IrAg8Cu (P3m1)

This crystal was built from IrCo8Cu (P3m1; itself made from Co by substitution) by replacing Co by Ag.

The geometry is from PBEsol (VASP, 500 eV cutoff) under symmetry constraints. Values from the machine-learned potential PET-OMat-S follow a separate relaxation.

Computing times, on virtual CPUs of a shared server
Method | k-points | One run
PBEsol (VASP) | 13×13×2 | 2.4 min on 8 CPUs
PET-OMat-S | n/a | under 1 s on 1 CPU
One run is the wall time to compute the 10-atom cell from scratch, at fixed geometry with those k-points, plus any analysis of its bands, orbitals and charges, which differs between methods.

The density of states is a broadened average over interpolated bands, and can be 20% or more from the value at the Fermi level itself.

data_IrAg8Cu
_symmetry_space_group_name_H-M 'P3m1'
_symmetry_Int_Tables_number 156
_cell_length_a 2.797
_cell_length_b 2.797
_cell_length_c 23.309
_cell_angle_alpha 90
_cell_angle_beta 90
_cell_angle_gamma 120
loop_
_atom_site_label
_atom_site_fract_x
_atom_site_fract_y
_atom_site_fract_z
Ag1 0.6667 0.3333 0.1416
Ag2 0.3333 0.6667 0.2448
Ag3 0.6667 0.3333 0.3474
Ag4 0.3333 0.6667 0.4501
Ag5 0.6667 0.3333 0.5521
Ag6 0.6667 0.3333 0.7518
Ag7 0.3333 0.6667 0.8538
Ag8 0.6667 0.3333 0.957
Cu1 0.3333 0.6667 0.0493
Ir1 0.3333 0.6667 0.652

Property | Method and value
Formation energy (eV/atom) | PBEsol gives 0.114, PET-OMat-S gives 0.111
Volume per atom (Å³) | PBEsol gives 15.79, PET-OMat-S gives 16.74
Bulk modulus (GPa) | PET-OMat-S gives 109
Density of states at E_F (states/eV per atom) | PBEsol gives 0.47

It has no band gap in PBEsol.

At 0 K, PET-OMat-S finds it unstable, with imaginary vibration in a supercell of 40 atoms (down to 28i cm⁻¹). In PBEsol it is unstable against its elements.